Relaxed structures: Sc6InN7

A uniaxial stress strained Sc6InN7 along [010]. Positive strain is tensile. The atoms and the rest of the lattice relaxed, so that the only stress is the imposed one.

Sc6InN7 (Immm), -1.5% uniaxial strain along [010], relaxed in PBE (VASP):
{"group": "Immm", "cell": {"a": 3.232, "b": 4.478, "c": 22.569}, "sites": [["In", "2a", 0, 0, 0], ["N", "2d", 0, 0.5, 0], ["N", "4j", 0, 0.5, 0.1428], ["N", "4j", 0, 0.5, 0.2846], ["N", "4j", 0, 0.5, 0.424], ["Sc", "4i", 0, 0, 0.1437], ["Sc", "4i", 0, 0, 0.2853], ["Sc", "4i", 0, 0, 0.4274]]}

Sc6InN7 (Immm), -3% uniaxial strain along [010], relaxed in PBE (VASP):
{"group": "Immm", "cell": {"a": 3.244, "b": 4.41, "c": 22.666}, "sites": [["In", "2a", 0, 0, 0], ["N", "2d", 0, 0.5, 0], ["N", "4j", 0, 0.5, 0.1428], ["N", "4j", 0, 0.5, 0.2845], ["N", "4j", 0, 0.5, 0.4237], ["Sc", "4i", 0, 0, 0.1438], ["Sc", "4i", 0, 0, 0.2852], ["Sc", "4i", 0, 0, 0.4272]]}

Sc6InN7 (Immm), -4.5% uniaxial strain along [010], relaxed in PBE (VASP):
{"group": "Immm", "cell": {"a": 3.258, "b": 4.342, "c": 22.77}, "sites": [["In", "2a", 0, 0, 0], ["N", "2d", 0, 0.5, 0], ["N", "4j", 0, 0.5, 0.1428], ["N", "4j", 0, 0.5, 0.2844], ["N", "4j", 0, 0.5, 0.4234], ["Sc", "4i", 0, 0, 0.1439], ["Sc", "4i", 0, 0, 0.2852], ["Sc", "4i", 0, 0, 0.427]]}

Sc6InN7 (Immm), -4.5% uniaxial strain along [010], other dimensions held, relaxed in PBE (VASP):
{"group": "Immm", "cell": {"a": 3.22, "b": 4.342, "c": 22.479}, "sites": [["In", "2a", 0, 0, 0], ["N", "2d", 0, 0.5, 0], ["N", "4j", 0, 0.5, 0.1428], ["N", "4j", 0, 0.5, 0.2845], ["N", "4j", 0, 0.5, 0.4236], ["Sc", "4i", 0, 0, 0.1439], ["Sc", "4i", 0, 0, 0.2853], ["Sc", "4i", 0, 0, 0.4273]]}
